Relaxed structures: VRh3

In VRh3, one V atom in 8 was replaced by Na or Co. All runs used one cell of 32 atoms, in which the atoms and the lattice relaxed.

Na substituting for V in VRh3 (Pm-3m), 1 in 8, relaxed in r2SCAN:
{"group": "Pm-3m", "cell": {"a": 7.57}, "sites": [["Na", "1a", 0, 0, 0], ["Rh", "12i", 0, 0.2567, 0.2567], ["Rh", "12j", 0.2516, 0.2516, 0.5], ["V", "1b", 0.5, 0.5, 0.5], ["V", "3c", 0, 0.5, 0.5], ["V", "3d", 0, 0, 0.5]]}

Na substituting for V in VRh3 (Pm-3m), 1 in 8, relaxed in PBEsol:
{"group": "Pm-3m", "cell": {"a": 7.532}, "sites": [["Na", "1a", 0, 0, 0], ["Rh", "12i", 0, 0.2564, 0.2564], ["Rh", "12j", 0.2515, 0.2515, 0.5], ["V", "1b", 0.5, 0.5, 0.5], ["V", "3c", 0, 0.5, 0.5], ["V", "3d", 0, 0, 0.5]]}

Na substituting for V in VRh3 (Pm-3m), 1 in 8, relaxed in HSEsol:
{"group": "Pm-3m", "cell": {"a": 7.471}, "sites": [["Na", "1a", 0, 0, 0], ["Rh", "12i", 0, 0.2566, 0.2566], ["Rh", "12j", 0.2514, 0.2514, 0.5], ["V", "1b", 0.5, 0.5, 0.5], ["V", "3c", 0, 0.5, 0.5], ["V", "3d", 0, 0, 0.5]]}

Na substituting for V in VRh3 (Pm-3m), 1 in 8, relaxed in HSE06:
{"group": "Pm-3m", "cell": {"a": 7.528}, "sites": [["Na", "1a", 0, 0, 0], ["Rh", "12i", 0, 0.257, 0.257], ["Rh", "12j", 0.2515, 0.2515, 0.5], ["V", "1b", 0.5, 0.5, 0.5], ["V", "3c", 0, 0.5, 0.5], ["V", "3d", 0, 0, 0.5]]}

Co substituting for V in VRh3 (Pm-3m), 1 in 8, spin-polarized, relaxed in r2SCAN:
{"group": "Pm-3m", "cell": {"a": 7.545}, "sites": [["Co", "1a", 0, 0, 0], ["Rh", "12i", 0, 0.2512, 0.2512], ["Rh", "12j", 0.2504, 0.2504, 0.5], ["V", "1b", 0.5, 0.5, 0.5], ["V", "3c", 0, 0.5, 0.5], ["V", "3d", 0, 0, 0.5]]}

Co substituting for V in VRh3 (Pm-3m), 1 in 8, spin-polarized, relaxed in PBEsol:
{"group": "Pm-3m", "cell": {"a": 7.504}, "sites": [["Co", "1a", 0, 0, 0], ["Rh", "12i", 0, 0.2504, 0.2504], ["Rh", "12j", 0.2503, 0.2503, 0.5], ["V", "1b", 0.5, 0.5, 0.5], ["V", "3c", 0, 0.5, 0.5], ["V", "3d", 0, 0, 0.5]]}

Co substituting for V in VRh3 (Pm-3m), 1 in 8, spin-polarized, relaxed in HSEsol:
{"group": "Pm-3m", "cell": {"a": 7.45}, "sites": [["Co", "1a", 0, 0, 0], ["Rh", "12i", 0, 0.252, 0.252], ["Rh", "12j", 0.2505, 0.2505, 0.5], ["V", "1b", 0.5, 0.5, 0.5], ["V", "3c", 0, 0.5, 0.5], ["V", "3d", 0, 0, 0.5]]}

Co substituting for V in VRh3 (Pm-3m), 1 in 8, spin-polarized, relaxed in HSE06:
{"group": "Pm-3m", "cell": {"a": 7.508}, "sites": [["Co", "1a", 0, 0, 0], ["Rh", "12i", 0, 0.2524, 0.2524], ["Rh", "12j", 0.2507, 0.2507, 0.5], ["V", "1b", 0.5, 0.5, 0.5], ["V", "3c", 0, 0.5, 0.5], ["V", "3d", 0, 0, 0.5]]}
